Orthorhombic In5AlSb2As4 from first principles

This crystal was built from In5AlP6 (Pmm2; itself made from InP by substitution) by replacing 66.7% of the P by As in an ordered pattern, then replacing P by Sb.

Method
We optimised the atoms and lattice with plane-wave r2SCAN in VASP, keeping the symmetry. We then ran the hybrid HSE06 (VASP) on the result. For comparison we relaxed it with PBEsol (VASP) and the machine-learned potential SevenNet-l3i5.

Computing times, on virtual CPUs of a shared Intel Xeon server
Method | k-points | One run
r2SCAN (VASP) | 6×2×4 | not given
r2SCAN (GPAW) | 6×2×4 | 7.1 min on 8 CPUs
PBEsol (VASP) | 6×2×4 | not given
LAK (VASP) | 6×2×4 | not given
HSE06 (VASP) | 3×1×2 | not given
SevenNet-l3i5 | n/a | under 1 s on 1 CPU
One run is the wall time to compute the 12-atom cell from scratch, at fixed geometry with those k-points, plus any analysis of its bands, orbitals and charges, which differs between methods.

Structure
The crystal is orthorhombic (Pmm2). Its primitive cell in POSCAR format:
In5AlSb2As4
1.0
4.3834 0 0
0 13.1101 0
0 0 6.1812
Al Sb As In
1 2 4 5
Direct
0.5 0.5 0.5263
0 0.5 0.2782
0.5 0 0.7417
0.5 0.6579 0.7443
0 0.8288 0.2451
0 0.1712 0.2451
0.5 0.3421 0.7443
0 0 0.02
0.5 0.1795 0.4877
0 0.3327 0.9897
0 0.6673 0.9897
0.5 0.8205 0.4877

Al has 2 As at 2.47 and 2 Sb at 2.67 Å.

Stability
At 0 K, SevenNet-l3i5 finds no imaginary vibration in a supercell of 48 atoms.

Properties
Band gap (eV): r2SCAN gives 0.14, HSE06 gives 0.50, PBEsol gives 0.00
Formation energy (eV/atom): r2SCAN gives −0.351, PBEsol gives −0.167, SevenNet-l3i5 gives −0.223
Volume per atom (Å³): r2SCAN gives 29.60, PBEsol gives 29.33, SevenNet-l3i5 gives 30.73
Bulk modulus (GPa): SevenNet-l3i5 gives 47

The r2SCAN gap is so narrow that the bands may be crossed or inverted.